Crystal record: Al4SbPBi2 (I-4)

Al4SbPBi2 was built from In2SbBi (I-42d) by replacing 50% of the Sb by P in an ordered pattern, then replacing In by Al.

How was it computed?
The geometry is from r2SCAN (our DFT code, 500 eV cutoff) under symmetry constraints. Single-point runs followed with r2SCAN+SOC (our DFT code). Values from the hybrid HSE06 (our DFT code) and PBEsol (our DFT code) follow a separate relaxation.

Computing times, on virtual CPUs of a shared AMD EPYC server
Method | k-points | One run
r2SCAN (our DFT code) | 8×8×8 | 1.9 min on 1 CPU
PBEsol (our DFT code) | 8×8×8 | 1.9 min on 1 CPU
r2SCAN+SOC (our DFT code) | 8×8×8 | 2.3 min on 2 CPUs
MVS (VASP) | 8×8×8 | not given
HSE06 (our DFT code) | 8×8×8 | 51 s on 12 CPUs
One run is the wall time to compute the 8-atom cell from scratch, at fixed geometry with those k-points, plus any analysis of its bands, orbitals and charges, which differs between methods.

The formation energy's elemental references include orthorhombic P.

Where are the atoms?
The crystal is tetragonal (I-4). Its primitive cell in extended XYZ format, in Å:
8
Lattice="3.0464 -3.0464 6.0561 -3.0464 3.0464 6.0561 -3.0464 -3.0464 -6.0561" pbc="T T T"
Al -1.645 -1.348 4.457
Al -4.395 -1.402 1.6
Al -1.402 -1.698 -1.6
Al 1.348 -1.645 7.656
P -3.046 0 3.028
Sb 0 0 6.056
Bi 0 -3.046 3.028
Bi 0 0 0

What does the calculation predict?
Property | r2SCAN | HSE06 | PBEsol | r2SCAN+SOC
Band gap (eV) | 0.99 | 1.22 | 0.59 | 0.68
Formation energy (eV/atom) | −0.217 | −0.232 | −0.090 | n/a
Volume per atom (Å³) | 28.10 | 27.96 | 27.88 | n/a
Harmonic-mean electron mass (m_e) | 0.128 | 0.124 | n/a | 0.116
Harmonic-mean hole mass (m_e) | 0.19 | 0.20 | n/a | 0.15
Highest TO phonon at Γ (cm⁻¹) | 385 | n/a | 385 | n/a

In r2SCAN the gap is direct.

What is known of its stability?
At 0 K, r2SCAN finds no imaginary vibration at the zone centre.